Orthorhombic K4Ag2Au2SeS3 from first principles

K4Ag2Au2SeS3 was modelled from K2AgAuTe2 (P-6m2) by replacing Te by S, then replacing 25% of the S by Se in an ordered pattern.

r2SCAN: meta-GGA DFT, gave the structure
HSE06: hybrid DFT, relaxed for itself
PBEsol: plane-wave DFT, relaxed for itself

Computing times, on virtual CPUs of a shared AMD EPYC server
Method | k-points | One run
r2SCAN | 6×6×6 | 3.1 min on 2 CPUs
PBEsol | 6×6×6 | 2.2 min on 1 CPU
HSE06 | 4×4×4 | 2.5 min on 4 CPUs
One run is the wall time to compute the 12-atom cell from scratch, at fixed geometry with those k-points, plus any analysis of its bands, orbitals and charges, which differs between methods. Semilocal runs correct the energies, forces and stresses of HSE06 for a coarse k-mesh, and a single run's time leaves them out.

The formation energy's elemental references include the S8 molecule. The HSE06 k-mesh is coarse, which can put its gap about 0.1 eV off.

The crystal is orthorhombic (Imm2). Its primitive cell in extended XYZ format, in Å:
12
Lattice="-4.3971 0 0 0 7.5399 0 2.1985 -3.77 -9.2281" pbc="T T T"
K -2.199 3.771 -6.988
K 0 0 -6.94
K -2.199 3.771 -2.24
K 0 0 -2.288
Ag -2.199 -1.26 -9.222
Ag -2.199 6.28 -0.006
Se -2.199 -1.301 -4.614
S 0 2.432 -4.614
S -2.199 1.264 -0.01
S -2.199 1.264 -9.218
Au 0 4.951 -4.614
Au -2.199 1.448 -4.614

Property | r2SCAN | HSE06 | PBEsol
Band gap (eV) | 0.34 | 0.82 | 0.14
Formation energy (eV/atom) | −0.785 | −0.729 | −0.654
Volume per atom (Å³) | 25.50 | 26.16 | 24.91
Bulk modulus (GPa) | 34 | n/a | 38
Harmonic-mean electron mass (m_e) | 0.294 | 0.211 | n/a
Harmonic-mean hole mass (m_e) | 0.25 | 0.30 | n/a

In r2SCAN the valence edge is mainly Se p, Au d and S p; the conduction edge is mainly Au d, S p and Se p.

At 0 K, PBEsol finds no imaginary vibration at the zone centre, though the machine-learned potential MACE-MPA-0 finds it unstable, with imaginary vibration in a supercell of 24 atoms (down to 29i cm⁻¹).